Relaxed structures: WMoN2

One point defect at a time was put into strained WMoN2: W vacancy; Mo-on-W antisite. The perfect cell has 32 atoms. Its lattice was held, and the atoms relaxed.

WMoN2 (P63/mmc), under +0.75% of biaxial strain in the (0001) plane (on the ordered crystal's own axes), relaxed in PBE:
{"group": "P6_3/mmc", "cell": {"a": 2.876, "c": 11.475}, "sites": [["Mo", "2b", 0, 0, 0.25], ["N", "4f", "1/3", "2/3", 0.6278], ["W", "2a", 0, 0, 0]]}

A neutral W vacancy in WMoN2 (P63/mmc), under +0.75% of biaxial strain in the (0001) plane (on the ordered crystal's own axes), 32-atom cell, relaxed in PBE:
{"group": "P3m1", "cell": {"a": 5.752, "c": 11.475}, "sites": [["Mo", "1b", "1/3", "2/3", 0.2593], ["Mo", "1b", "1/3", "2/3", 0.7398], ["Mo", "3d", 0.3266, 0.1633, 0.7473], ["Mo", "3d", 0.3403, 0.1702, 0.2517], ["N", "1a", 0, 0, 0.1303], ["N", "1a", 0, 0, 0.375], ["N", "1c", "2/3", "1/3", 0.6251], ["N", "1c", "2/3", "1/3", 0.8704], ["N", "3d", 0.0002, 0.5001, 0.1288], ["N", "3d", 0.1647, 0.3295, 0.6261], ["N", "3d", 0.167, 0.334, 0.8697], ["N", "3d", 0.5016, 0.0033, 0.3737], ["W", "1b", "1/3", "2/3", 0.9999], ["W", "3d", 0.331, 0.1655, 0.9994], ["W", "3d", 0.334, 0.167, 0.4992]]}

A neutral Mo-on-W antisite in WMoN2 (P63/mmc), under +0.75% of biaxial strain in the (0001) plane (on the ordered crystal's own axes), 32-atom cell, relaxed in PBE:
{"group": "P-3m1", "cell": {"a": 5.752, "c": 11.475}, "sites": [["Mo", "1b", 0, 0, 0.5], ["Mo", "2c", 0, 0, 0.2509], ["Mo", "6i", 0.0009, 0.5005, 0.2502], ["N", "2d", "1/3", "2/3", 0.6275], ["N", "2d", "1/3", "2/3", 0.8721], ["N", "6i", 0.1665, 0.333, 0.128], ["N", "6i", 0.1679, 0.3357, 0.3719], ["W", "1a", 0, 0, 0], ["W", "3e", 0, 0.5, 0], ["W", "3f", 0, 0.5, 0.5]]}
